Relaxed structures: Fe2SnSi

In Fe2SnSi, every Fe atom was replaced by Mn or Ru. Each began in the structure of Fe2SnSi, and the atoms and the lattice relaxed within its symmetry.

Ru2SnSi (P-6m2), held on the lattice of Fe2SnSi, relaxed in PBEsol (Quantum ESPRESSO):
{"group": "P-6m2", "cell": {"a": 5.013, "c": 8.189}, "sites": [["Ru", "3j", 0.163, 0.3261, 0], ["Ru", "3k", 0.163, 0.326, 0.5], ["Si", "1e", "2/3", "1/3", 0], ["Si", "2g", 0, 0, 0.25], ["Sn", "1f", "2/3", "1/3", 0.5], ["Sn", "2h", "1/3", "2/3", 0.2498]]}
